Relaxed structures: Sr4CaO5

Films of Sr4CaO5 with (110) faces were cut to different thicknesses. Each has the bulk's composition, and bare surfaces. Indices refer to the conventional cell of the ordered crystal (I4/m). On the cubic axes of the simpler crystal in which Ca and Sr aren't told apart, (110) is of the type {210}. The in-plane lattice was held at the bulk's, and all atoms relaxed.

Sr4CaO5 (I4/m), relaxed in HSE06:
{"group": "I4/m", "cell": {"a": 8.038, "c": 5.096}, "sites": [["Ca", "2a", 0, 0, 0], ["O", "2b", 0, 0, 0.5], ["O", "8h", 0.0953, 0.7098, 0], ["Sr", "8h", 0.1007, 0.7022, 0.5]]}

Sr4CaO5 (I4/m), relaxed in PBEsol:
{"group": "I4/m", "cell": {"a": 7.988, "c": 5.065}, "sites": [["Ca", "2a", 0, 0, 0], ["O", "2b", 0, 0, 0.5], ["O", "8h", 0.0954, 0.7101, 0], ["Sr", "8h", 0.1005, 0.7021, 0.5]]}

Sr4CaO5 (I4/m), relaxed in r2SCAN+D4:
{"group": "I4/m", "cell": {"a": 8.027, "c": 5.089}, "sites": [["Ca", "2a", 0, 0, 0], ["O", "2b", 0, 0, 0.5], ["O", "8h", 0.0952, 0.7102, 0], ["Sr", "8h", 0.1004, 0.7021, 0.5]]}

The (110) surface of Sr4CaO5 (I4/m), 5.6 Å film, relaxed in HSE06:
10
Lattice="5.0958 0 0 -2.5479 5.6834 0 0 0 17.5008" pbc="T T F"
Sr 2.548 4.457 6.617
O 0 4.512 6.728
Sr 0 2.311 7.608
O 2.548 2.379 7.705
O 0 0 8.75
Ca 2.548 0 8.75
O 0 3.304 9.796
Sr 2.548 3.372 9.893
O 2.548 1.171 10.773
Sr 0 1.226 10.884

The (110) surface of Sr4CaO5 (I4/m), 5.6 Å film, relaxed in PBEsol:
10
Lattice="5.0652 0 0 -2.5326 5.6487 0 0 0 17.5008" pbc="T T F"
Sr 2.533 4.439 6.627
O 0 4.493 6.75
Sr 0 2.293 7.607
O 2.533 2.374 7.72
O 0 0 8.75
Ca 2.533 0 8.75
O 0 3.275 9.781
Sr 2.533 3.356 9.893
O 2.533 1.156 10.751
Sr 0 1.21 10.873

The (110) surface of Sr4CaO5 (I4/m), 5.6 Å film, relaxed in r2SCAN:
10
Lattice="5.1007 0 0 -2.5503 5.6885 0 0 0 17.5008" pbc="T T F"
Sr 2.55 4.464 6.61
O 0 4.522 6.73
Sr 0 2.305 7.602
O 2.55 2.376 7.711
O 0 0 8.75
Ca 2.55 0 8.75
O 0 3.313 9.79
Sr 2.55 3.384 9.899
O 2.55 1.167 10.771
Sr 0 1.225 10.891

The (110) surface of Sr4CaO5 (I4/m), 5.6 Å film, relaxed in r2SCAN+D4:
10
Lattice="5.0891 0 0 -2.5445 5.6756 0 0 0 17.5008" pbc="T T F"
Sr 2.545 4.455 6.609
O 0 4.513 6.73
Sr 0 2.297 7.602
O 2.545 2.369 7.713
O 0 0 8.75
Ca 2.545 0 8.75
O 0 3.307 9.788
Sr 2.545 3.378 9.899
O 2.545 1.162 10.771
Sr 0 1.221 10.892

The (110) surface of Sr4CaO5 (I4/m), 11.3 Å film, relaxed in HSE06:
20
Lattice="5.0958 0 0 -2.5479 5.6834 0 0 0 23.1495" pbc="T T F"
Sr 2.548 4.393 6.555
O 0 4.466 6.687
Sr 0 2.323 7.699
O 2.548 2.315 7.713
Ca 2.548 0.055 8.598
O 2.548 5.664 8.613
Sr 2.548 3.44 9.906
O 0 3.452 9.885
O 2.548 1.096 10.913
Sr 0 1.108 11.002
Sr 0 4.576 12.147
O 2.548 4.588 12.237
Sr 2.548 2.244 13.244
O 0 2.232 13.265
O 2.548 0.02 14.537
Ca 2.548 5.629 14.551
O 2.548 3.368 15.437
Sr 0 3.361 15.451
O 0 1.217 16.462
Sr 2.548 1.291 16.594

The (110) surface of Sr4CaO5 (I4/m), 11.3 Å film, relaxed in PBEsol:
20
Lattice="5.0652 0 0 -2.5326 5.6487 0 0 0 23.1495" pbc="T T F"
Sr 2.533 4.378 6.584
O 0 4.452 6.73
Sr 0 2.308 7.716
O 2.533 2.311 7.738
Ca 2.533 0.056 8.626
O 2.533 5.629 8.636
O 0 3.43 9.892
Sr 2.533 3.421 9.917
O 2.533 1.087 10.913
Sr 0 1.102 11.002
Sr 0 4.546 12.147
O 2.533 4.562 12.236
Sr 2.533 2.227 13.232
O 0 2.219 13.257
O 2.533 0.02 14.513
Ca 2.533 5.593 14.524
Sr 0 3.34 15.433
O 2.533 3.338 15.411
O 0 1.197 16.419
Sr 2.533 1.27 16.566

The (110) surface of Sr4CaO5 (I4/m), 11.3 Å film, relaxed in r2SCAN:
20
Lattice="5.1007 0 0 -2.5503 5.6885 0 0 0 23.1495" pbc="T T F"
Sr 2.55 4.405 6.547
O 0 4.481 6.692
Sr 0 2.32 7.689
O 2.55 2.316 7.711
Ca 2.55 0.053 8.607
O 2.55 5.669 8.619
Sr 2.55 3.445 9.905
O 0 3.46 9.879
O 2.55 1.095 10.908
Sr 0 1.11 10.997
Sr 0 4.579 12.153
O 2.55 4.593 12.242
Sr 2.55 2.243 13.244
O 0 2.229 13.27
O 2.55 0.02 14.53
Ca 2.55 5.635 14.543
O 2.55 3.372 15.438
Sr 0 3.368 15.46
O 0 1.208 16.458
Sr 2.55 1.284 16.602

The (110) surface of Sr4CaO5 (I4/m), 11.3 Å film, relaxed in r2SCAN+D4:
20
Lattice="5.0891 0 0 -2.5445 5.6756 0 0 0 23.1495" pbc="T T F"
Sr 2.545 4.397 6.552
O 0 4.473 6.697
Sr 0 2.313 7.693
O 2.545 2.311 7.717
Ca 2.545 0.052 8.615
O 2.545 5.656 8.626
Sr 2.545 3.438 9.908
O 0 3.454 9.881
O 2.545 1.092 10.908
Sr 0 1.108 10.997
Sr 0 4.568 12.153
O 2.545 4.583 12.241
Sr 2.545 2.237 13.241
O 0 2.222 13.268
O 2.545 0.02 14.523
Ca 2.545 5.624 14.535
O 2.545 3.365 15.432
Sr 0 3.362 15.457
O 0 1.202 16.452
Sr 2.545 1.279 16.597

The (110) surface of Sr4CaO5 (I4/m), 16.9 Å film, relaxed in HSE06:
30
Lattice="5.0958 0 0 -2.5479 5.6834 0 0 0 28.7982" pbc="T T F"
Sr 2.548 4.393 6.541
O 0 4.47 6.669
Sr 0 2.321 7.674
O 2.548 2.314 7.695
Ca 2.548 0.053 8.581
O 2.548 5.665 8.599
O 0 3.447 9.855
Sr 2.548 3.434 9.892
O 2.548 1.11 10.911
Sr 0 1.117 10.978
Sr 0 4.574 12.125
O 2.548 4.587 12.219
O 0 2.188 13.282
Sr 2.548 2.262 13.286
Ca 0 0 14.399
O 2.548 0 14.399
Sr 0 3.421 15.512
O 2.548 3.496 15.517
O 0 1.097 16.579
Sr 2.548 1.11 16.673
Sr 2.548 4.566 17.821
O 0 4.574 17.887
Sr 0 2.249 18.906
O 2.548 2.236 18.943
O 0 0.018 20.2
Ca 0 5.63 20.218
O 0 3.37 21.104
Sr 2.548 3.362 21.124
O 2.548 1.214 22.129
Sr 0 1.29 22.257

The (110) surface of Sr4CaO5 (I4/m), 16.9 Å film, relaxed in PBEsol:
30
Lattice="5.0652 0 0 -2.5326 5.6487 0 0 0 28.7982" pbc="T T F"
Sr 2.533 4.378 6.587
O 0 4.455 6.73
Sr 0 2.306 7.708
O 2.533 2.308 7.738
Ca 2.533 0.053 8.626
O 2.533 5.63 8.64
O 0 3.427 9.878
Sr 2.533 3.416 9.921
O 2.533 1.102 10.933
Sr 0 1.112 10.996
Sr 0 4.544 12.141
O 2.533 4.561 12.236
O 0 2.175 13.288
Sr 2.533 2.248 13.291
Ca 0 0 14.399
O 2.533 0 14.399
Sr 0 3.401 15.507
O 2.533 3.474 15.51
O 0 1.088 16.562
Sr 2.533 1.105 16.658
Sr 2.533 4.537 17.802
O 0 4.547 17.865
Sr 0 2.232 18.877
O 2.533 2.222 18.92
O 0 0.019 20.158
Ca 0 5.595 20.172
O 0 3.34 21.061
Sr 2.533 3.342 21.09
O 2.533 1.193 22.068
Sr 0 1.27 22.211

The (110) surface of Sr4CaO5 (I4/m), 16.9 Å film, relaxed in r2SCAN:
30
Lattice="5.1007 0 0 -2.5503 5.6885 0 0 0 28.7982" pbc="T T F"
Sr 2.55 4.404 6.531
O 0 4.483 6.671
Sr 0 2.318 7.662
O 2.55 2.314 7.691
Ca 2.55 0.051 8.587
O 2.55 5.669 8.603
O 0 3.456 9.846
Sr 2.55 3.44 9.889
O 2.55 1.109 10.906
Sr 0 1.118 10.971
Sr 0 4.575 12.126
O 2.55 4.592 12.222
O 0 2.188 13.281
Sr 2.55 2.263 13.283
Ca 0 0 14.399
O 2.55 0 14.399
Sr 0 3.426 15.516
O 2.55 3.501 15.517
O 0 1.097 16.576
Sr 2.55 1.113 16.673
Sr 2.55 4.57 17.827
O 0 4.579 17.892
Sr 0 2.249 18.909
O 2.55 2.233 18.952
O 0 0.019 20.195
Ca 0 5.638 20.211
O 0 3.375 21.107
Sr 2.55 3.371 21.137
O 2.55 1.206 22.127
Sr 0 1.284 22.268

The (110) surface of Sr4CaO5 (I4/m), 16.9 Å film, relaxed in r2SCAN+D4:
30
Lattice="5.0891 0 0 -2.5445 5.6756 0 0 0 28.7982" pbc="T T F"
Sr 2.545 4.397 6.542
O 0 4.476 6.683
Sr 0 2.311 7.671
O 2.545 2.308 7.703
Ca 2.545 0.05 8.601
O 2.545 5.656 8.616
O 0 3.45 9.854
Sr 2.545 3.433 9.898
O 2.545 1.106 10.913
Sr 0 1.116 10.978
Sr 0 4.564 12.131
O 2.545 4.581 12.227
O 0 2.183 13.283
Sr 2.545 2.258 13.284
Ca 0 0 14.399
O 2.545 0 14.399
Sr 0 3.418 15.514
O 2.545 3.493 15.515
O 0 1.094 16.571
Sr 2.545 1.112 16.667
Sr 2.545 4.56 17.82
O 0 4.57 17.886
Sr 0 2.243 18.9
O 2.545 2.226 18.944
O 0 0.019 20.182
Ca 0 5.626 20.197
O 0 3.367 21.096
Sr 2.545 3.364 21.127
O 2.545 1.2 22.115
Sr 0 1.279 22.256

The (110) surface of Sr4CaO5 (I4/m), 22.6 Å film, relaxed in HSE06:
40
Lattice="5.0958 0 0 -2.5479 5.6834 0 0 0 34.4469" pbc="T T F"
Sr 2.548 4.395 6.524
O 0 4.471 6.652
Sr 0 2.323 7.657
O 2.548 2.315 7.677
Ca 2.548 0.054 8.564
O 2.548 5.666 8.581
O 0 3.448 9.839
Sr 2.548 3.436 9.875
O 2.548 1.11 10.893
Sr 0 1.118 10.96
Sr 0 4.574 12.11
O 2.548 4.589 12.202
O 0 2.187 13.265
Sr 2.548 2.263 13.265
Ca 0 0.001 14.382
O 2.548 0.001 14.385
Sr 0 3.419 15.5
O 2.548 3.491 15.489
O 0 1.109 16.574
Sr 2.548 1.121 16.649
Sr 2.548 4.563 17.798
O 0 4.574 17.873
Sr 0 2.265 18.947
O 2.548 2.192 18.958
Ca 0 5.682 20.065
O 2.548 5.682 20.062
Sr 2.548 3.42 21.182
O 0 3.496 21.182
O 2.548 1.095 22.245
Sr 0 1.109 22.337
Sr 0 4.565 23.487
O 2.548 4.574 23.554
O 0 2.235 24.608
Sr 2.548 2.247 24.572
O 2.548 0.017 25.866
Ca 2.548 5.629 25.883
Sr 0 3.361 26.79
O 2.548 3.368 26.77
O 0 1.213 27.795
Sr 2.548 1.289 27.923

The (110) surface of Sr4CaO5 (I4/m), 22.6 Å film, relaxed in PBEsol:
40
Lattice="5.0652 0 0 -2.5326 5.6487 0 0 0 34.4469" pbc="T T F"
Sr 2.533 4.381 6.587
O 0 4.458 6.73
Sr 0 2.31 7.708
O 2.533 2.312 7.738
Ca 2.533 0.057 8.626
O 2.533 5.632 8.64
O 0 3.429 9.879
Sr 2.533 3.419 9.921
O 2.533 1.103 10.932
Sr 0 1.114 10.996
Sr 0 4.546 12.143
O 2.533 4.565 12.237
O 0 2.175 13.289
Sr 2.533 2.249 13.287
Ca 0 0.002 14.4
O 2.533 0.002 14.402
Sr 0 3.399 15.511
O 2.533 3.471 15.498
O 0 1.102 16.578
Sr 2.533 1.116 16.652
Sr 2.533 4.533 17.795
O 0 4.547 17.869
Sr 0 2.25 18.936
O 2.533 2.177 18.949
Ca 0 5.647 20.047
O 2.533 5.647 20.045
Sr 2.533 3.399 21.16
O 0 3.474 21.158
O 2.533 1.084 22.21
Sr 0 1.103 22.304
Sr 0 4.535 23.451
O 2.533 4.546 23.515
Sr 2.533 2.229 24.526
O 0 2.22 24.568
O 2.533 0.016 25.807
Ca 2.533 5.592 25.821
Sr 0 3.339 26.738
O 2.533 3.337 26.709
O 0 1.191 27.716
Sr 2.533 1.267 27.86

The (110) surface of Sr4CaO5 (I4/m), 22.6 Å film, relaxed in r2SCAN:
40
Lattice="5.1007 0 0 -2.5503 5.6885 0 0 0 34.4469" pbc="T T F"
Sr 2.55 4.406 6.511
O 0 4.485 6.652
Sr 0 2.32 7.642
O 2.55 2.315 7.671
Ca 2.55 0.052 8.568
O 2.55 5.671 8.583
O 0 3.457 9.828
Sr 2.55 3.442 9.869
O 2.55 1.109 10.884
Sr 0 1.119 10.951
Sr 0 4.576 12.108
O 2.55 4.594 12.202
O 0 2.187 13.262
Sr 2.55 2.264 13.26
Ca 0 0.001 14.38
O 2.55 0.001 14.382
Sr 0 3.423 15.5
O 2.55 3.497 15.486
O 0 1.109 16.571
Sr 2.55 1.123 16.647
Sr 2.55 4.565 17.8
O 0 4.579 17.876
Sr 0 2.266 18.947
O 2.55 2.191 18.961
Ca 0 5.687 20.067
O 2.55 5.687 20.064
Sr 2.55 3.425 21.187
O 0 3.502 21.185
O 2.55 1.094 22.245
Sr 0 1.113 22.339
Sr 0 4.57 23.496
O 2.55 4.58 23.563
O 0 2.231 24.619
Sr 2.55 2.247 24.578
O 2.55 0.018 25.864
Ca 2.55 5.636 25.879
Sr 0 3.369 26.805
O 2.55 3.373 26.776
O 0 1.204 27.795
Sr 2.55 1.282 27.936

The (110) surface of Sr4CaO5 (I4/m), 22.6 Å film, relaxed in r2SCAN+D4:
40
Lattice="5.0891 0 0 -2.5445 5.6756 0 0 0 34.4469" pbc="T T F"
Sr 2.545 4.398 6.528
O 0 4.476 6.67
Sr 0 2.312 7.658
O 2.545 2.309 7.689
Ca 2.545 0.05 8.588
O 2.545 5.657 8.602
O 0 3.45 9.842
Sr 2.545 3.434 9.884
O 2.545 1.105 10.898
Sr 0 1.116 10.964
Sr 0 4.564 12.119
O 2.545 4.583 12.214
O 0 2.181 13.27
Sr 2.545 2.258 13.267
Ca 0 0.001 14.386
O 2.545 0.001 14.389
Sr 0 3.415 15.504
O 2.545 3.489 15.489
O 0 1.107 16.572
Sr 2.545 1.121 16.648
Sr 2.545 4.554 17.799
O 0 4.569 17.875
Sr 0 2.26 18.943
O 2.545 2.186 18.958
O -2.545 5.675 20.058
Ca 0 5.675 20.061
Sr 2.545 3.418 21.179
O 0 3.494 21.177
O 2.545 1.092 22.233
Sr 0 1.112 22.327
Sr 0 4.56 23.483
O 2.545 4.57 23.549
O 0 2.226 24.605
Sr 2.545 2.242 24.563
O 2.545 0.019 25.845
Ca 2.545 5.625 25.859
Sr 0 3.364 26.789
O 2.545 3.367 26.758
O 0 1.199 27.777
Sr 2.545 1.278 27.919
